Relaxed structures: CdSnAs2

In CdSnAs2, every Sn atom was replaced by Si, Ge or Pb. Each began in the structure of CdSnAs2, and the atoms and the lattice relaxed within its symmetry.

CdSnAs2 (Ama2), relaxed in GAM (VASP):
{"group": "Ama2", "cell": {"a": 8.939, "b": 8.943, "c": 12.491}, "sites": [["As", "4b", 0.25, 0.0026, 0.628], ["As", "4b", 0.25, 0.495, 0.6222], ["As", "8c", 0.0052, 0.2468, 0.8759], ["Cd", "4a", 0, 0, 0.0083], ["Cd", "4b", 0.25, 0.23, 0.2526], ["Sn", "4a", 0, 0, 0.4934], ["Sn", "4b", 0.25, 0.265, 0.7494]]}

CdSnAs2 (Ama2), relaxed in WC (GPAW):
{"group": "Ama2", "cell": {"a": 8.632, "b": 8.597, "c": 12.077}, "sites": [["As", "4b", 0.25, 0.0005, 0.1201], ["As", "4b", 0.25, 0.499, 0.1303], ["As", "8c", 0.0016, 0.2429, 0.8756], ["Cd", "4a", 0, 0, 0.0074], ["Cd", "4b", 0.25, 0.2336, 0.253], ["Sn", "4a", 0, 0, 0.4944], ["Sn", "4b", 0.25, 0.2657, 0.7493]]}

CdSnAs2 (Ama2), relaxed in r2SCAN+D3(BJ) (VASP):
{"group": "Ama2", "cell": {"a": 8.637, "b": 8.617, "c": 12.065}, "sites": [["As", "4b", 0.25, 0.0014, 0.6293], ["As", "4b", 0.25, 0.4992, 0.6211], ["As", "8c", 0.0033, 0.2444, 0.8759], ["Cd", "4a", 0, 0, 0.0078], ["Cd", "4b", 0.25, 0.234, 0.2528], ["Sn", "4a", 0, 0, 0.4936], ["Sn", "4b", 0.25, 0.2669, 0.7493]]}

CdSiAs2 (Ama2), relaxed in PBEsol (VASP):
{"group": "Ama2", "cell": {"a": 8.271, "b": 8.291, "c": 11.303}, "sites": [["As", "4b", 0.25, 0.0207, 0.6246], ["As", "4b", 0.25, 0.4873, 0.6277], ["As", "8c", 0.019, 0.2616, 0.8771], ["Cd", "4a", 0, 0, 0.0009], ["Cd", "4b", 0.25, 0.2442, 0.2524], ["Si", "4a", 0, 0, 0.4954], ["Si", "4b", 0.25, 0.2716, 0.7507]]}

CdSiAs2 (Ama2), relaxed in WC (GPAW):
{"group": "Ama2", "cell": {"a": 8.266, "b": 8.278, "c": 11.29}, "sites": [["As", "4b", 0.25, 0.0202, 0.6247], ["As", "4b", 0.25, 0.4878, 0.6275], ["As", "8c", 0.0185, 0.2612, 0.877], ["Cd", "4a", 0, 0, 0.0011], ["Cd", "4b", 0.25, 0.2444, 0.2524], ["Si", "4a", 0, 0, 0.4955], ["Si", "4b", 0.25, 0.2714, 0.7506]]}

CdGeAs2 (Ama2), relaxed in PBEsol (VASP):
{"group": "Ama2", "cell": {"a": 8.379, "b": 8.381, "c": 11.583}, "sites": [["As", "4b", 0.25, 0.013, 0.6261], ["As", "4b", 0.25, 0.4905, 0.6261], ["As", "8c", 0.0136, 0.2544, 0.8762], ["Cd", "4a", 0, 0, 0.0036], ["Cd", "4b", 0.25, 0.2411, 0.2526], ["Ge", "4a", 0, 0, 0.4949], ["Ge", "4b", 0.25, 0.2675, 0.7499]]}

CdGeAs2 (Ama2), relaxed in WC (GPAW):
{"group": "Ama2", "cell": {"a": 8.374, "b": 8.371, "c": 11.575}, "sites": [["As", "4b", 0.25, 0.0124, 0.6264], ["As", "4b", 0.25, 0.4909, 0.6258], ["As", "8c", 0.013, 0.254, 0.8762], ["Cd", "4a", 0, 0, 0.0037], ["Cd", "4b", 0.25, 0.2409, 0.2526], ["Ge", "4a", 0, 0, 0.495], ["Ge", "4b", 0.25, 0.2671, 0.75]]}

CdPbAs2 (Ama2), relaxed in PBEsol (VASP):
{"group": "Ama2", "cell": {"a": 8.77, "b": 8.71, "c": 12.387}, "sites": [["As", "4b", 0.25, 0.0069, 0.1175], ["As", "4b", 0.25, 0.4926, 0.1329], ["As", "8c", 0.0048, 0.2629, 0.375], ["Cd", "4a", 0, 0, 0.0078], ["Cd", "4b", 0.25, 0.2329, 0.2528], ["Pb", "4a", 0, 0, 0.4954], ["Pb", "4b", 0.25, 0.2648, 0.7494]]}

CdPbAs2 (Ama2), relaxed in GAM (VASP):
{"group": "Ama2", "cell": {"a": 9.104, "b": 9.089, "c": 12.85}, "sites": [["As", "4b", 0.25, 0.0036, 0.1193], ["As", "4b", 0.25, 0.4953, 0.1312], ["As", "8c", 0.0021, 0.2596, 0.3753], ["Cd", "4a", 0, 0, 0.0081], ["Cd", "4b", 0.25, 0.2313, 0.2527], ["Pb", "4a", 0, 0, 0.495], ["Pb", "4b", 0.25, 0.2637, 0.7489]]}

CdPbAs2 (Ama2), relaxed in WC (GPAW):
{"group": "Ama2", "cell": {"a": 8.752, "b": 8.692, "c": 12.36}, "sites": [["As", "4b", 0.25, 0.0069, 0.1174], ["As", "4b", 0.25, 0.4922, 0.133], ["As", "8c", 0.005, 0.2632, 0.375], ["Cd", "4a", 0, 0, 0.0079], ["Cd", "4b", 0.25, 0.2326, 0.2528], ["Pb", "4a", 0, 0, 0.4953], ["Pb", "4b", 0.25, 0.2645, 0.7494]]}

CdPbAs2 (Ama2), relaxed in r2SCAN+D3(BJ) (VASP):
{"group": "Ama2", "cell": {"a": 8.774, "b": 8.728, "c": 12.379}, "sites": [["As", "4b", 0.25, 0.0065, 0.1178], ["As", "4b", 0.25, 0.494, 0.1326], ["As", "8c", 0.0037, 0.2621, 0.3752], ["Cd", "4a", 0, 0, 0.0081], ["Cd", "4b", 0.25, 0.2327, 0.2529], ["Pb", "4a", 0, 0, 0.495], ["Pb", "4b", 0.25, 0.266, 0.7491]]}

CdPbAs2 (Ama2), held on the lattice of CdSnAs2, relaxed in r2SCAN (VASP):
{"group": "Ama2", "cell": {"a": 8.69, "b": 8.67, "c": 12.135}, "sites": [["As", "4b", 0.25, 0.0068, 0.1168], ["As", "4b", 0.25, 0.4948, 0.1341], ["As", "8c", 0.0033, 0.261, 0.3753], ["Cd", "4a", 0, 0, 0.0069], ["Cd", "4b", 0.25, 0.2329, 0.2528], ["Pb", "4a", 0, 0, 0.4957], ["Pb", "4b", 0.25, 0.2675, 0.7489]]}

CdPbAs2 (Ama2), held on the lattice of CdSnAs2, relaxed in PBEsol (VASP):
{"group": "Ama2", "cell": {"a": 8.645, "b": 8.616, "c": 12.1}, "sites": [["As", "4b", 0.25, 0.0078, 0.1159], ["As", "4b", 0.25, 0.4929, 0.135], ["As", "8c", 0.0048, 0.2622, 0.3751], ["Cd", "4a", 0, 0, 0.0065], ["Cd", "4b", 0.25, 0.2323, 0.2528], ["Pb", "4a", 0, 0, 0.4964], ["Pb", "4b", 0.25, 0.2668, 0.7491]]}

CdPbAs2 (Ama2), held on the lattice of CdSnAs2, relaxed in WC (GPAW):
{"group": "Ama2", "cell": {"a": 8.632, "b": 8.596, "c": 12.077}, "sites": [["As", "4b", 0.25, 0.0078, 0.1158], ["As", "4b", 0.25, 0.4924, 0.135], ["As", "8c", 0.005, 0.2626, 0.375], ["Cd", "4a", 0, 0, 0.0067], ["Cd", "4b", 0.25, 0.232, 0.2529], ["Pb", "4a", 0, 0, 0.4963], ["Pb", "4b", 0.25, 0.2665, 0.7491]]}
